Monoclinic VPtS2Se2 from first principles

VPtS2Se2 was derived from SnPtS2Se2 (Pm; itself made from SnSe2 by substitution) by replacing Sn by V.

How was it computed?
VASP relaxed the cell in PBE+D3(BJ), with PBE PAW potentials (S, V_sv, Se, Pt), a 500 eV cutoff, Gaussian smearing of 0.1 eV.

Computing times, on virtual CPUs of a shared server
Method | k-points | One run
PBE+D3(BJ) (VASP) | 7×9×6 | 3.2 min on 2 CPUs
One run is the wall time to compute the 6-atom cell from scratch, at fixed geometry with those k-points, plus any analysis of its bands, orbitals and charges, which differs between methods.

The density of states is a broadened average over interpolated bands, and can be 20% or more from the value at the Fermi level itself. The orbitals' densities at the program's own Fermi level add up to more than the PBE+D3(BJ) density of states. Two such values in three are over 10% too low, and some by half. The formation energy's elemental references include the S8 molecule. Bulk VPtS2Se2 was computed with parallel spins. At its relaxed geometry under PBE+D3(BJ), the lower of two antiparallel starts ends within 15 meV per magnetic atom, so the true order is left open.

Where are the atoms?
data_VPtS2Se2
_symmetry_space_group_name_H-M 'Pm'
_symmetry_Int_Tables_number 6
_cell_length_a 5.526
_cell_length_b 3.5
_cell_length_c 5.804
_cell_angle_alpha 90
_cell_angle_beta 90.82
_cell_angle_gamma 90
loop_
_atom_site_label
_atom_site_fract_x
_atom_site_fract_y
_atom_site_fract_z
S1 0.7792 0 0.3342
S2 0.7191 0.5 0.8325
Se1 0.2364 0.5 0.1707
Se2 0.2897 0 0.6429
V1 0.9859 0.5 0.5475
Pt1 0.9897 0 0.9722

What does the calculation predict?
Property | PBE+D3(BJ)
Formation energy (eV/atom) | −0.547
Spin moment per atom (μB) | 0.16
Volume per atom (Å³) | 18.70
Density of states at E_F (states/eV per atom) | 0.28

It has no band gap in PBE+D3(BJ).